Computed properties of Ba2Mg2Sb2O (P63/mmc)

The starting structure is a calculated one from the Open Quantum Materials Database.

Method
r2SCAN: meta-GGA DFT (VASP), gave the structure
HSE06: hybrid DFT (VASP), at the r2SCAN geometry

Computing times, on virtual CPUs of a shared Intel Xeon server
Method | k-points | One run
r2SCAN (VASP) | 6×6×1 | 4.1 min on 2 CPUs
r2SCAN+D4 (VASP) | 6×6×1 | 28 min on 1 CPU
TASK (VASP) | 6×6×1 | 6.5 min on 1 CPU
HSE06 (VASP) | 4×4×1 | 5.5 min on 4 CPUs
N12-SX (VASP) | 4×4×1 | 6 min on 4 CPUs
One run is the wall time to compute the 14-atom cell from scratch, at fixed geometry with those k-points, plus any analysis of its bands, orbitals and charges, which differs between methods.

Spin-orbit coupling is left out of the properties listed below, though the crystal holds Sb. For the thermal conductivity, force constants were fitted to randomly displaced supercells, with k-meshes of their own, for the phonons' Boltzmann equation with three-phonon, four-phonon and isotope scattering. The crystal is perfect, ordered and at its 0 K volume, and conduction and scattering by electrons are left out. With r2SCAN or PBEsol, half of about 90 measured crystals came within a fifth and nine in ten within a factor of 2, not counting the softest and most anharmonic, for which no value is given. Heat that tunnels between modes is added, by Wigner's formula. Where no program gave Born charges under r2SCAN, PBEsol's were used, which in eleven tests changed a value by up to 4%. A random alloy can conduct several times less than an ordered one, and tens of times less if its masses differ widely. A learned potential lacks long-range dipole forces, and is typically 10 to 25% from DFT.

Structure
The crystal is hexagonal (P63/mmc). Its primitive cell in POSCAR format:
Ba2Mg2Sb2O
1.0
4.79 0 0
-2.395 4.1483 0
0 0 20.2087
O Mg Sb Ba
2 4 4 4
Direct
0.3333 0.6667 0.25
0.6667 0.3333 0.75
0.3333 0.6667 0.1529
0.6667 0.3333 0.8471
0.6667 0.3333 0.6529
0.3333 0.6667 0.3471
0.3333 0.6667 0.6118
0.6667 0.3333 0.3882
0.6667 0.3333 0.1118
0.3333 0.6667 0.8882
0 0 0
0 0 0.5
0 0 0.25
0 0 0.75

Properties
Band gap (eV): r2SCAN gives 1.21, HSE06 gives 1.41
Formation energy (eV/atom): r2SCAN gives −1.613
Volume per atom (Å³): r2SCAN gives 28.68
Mean lattice thermal conductivity at 300 K (W/(m K)): r2SCAN gives 3.48

In r2SCAN the gap is indirect; the valence edge is mainly Sb p. TASK in the program VASP disagrees on the band gap, giving 1.90 eV. PBEsol in the program VASP disagrees on the band gap, giving 0.80 eV.

Stability
At 0 K, r2SCAN finds no imaginary vibration at the zone centre.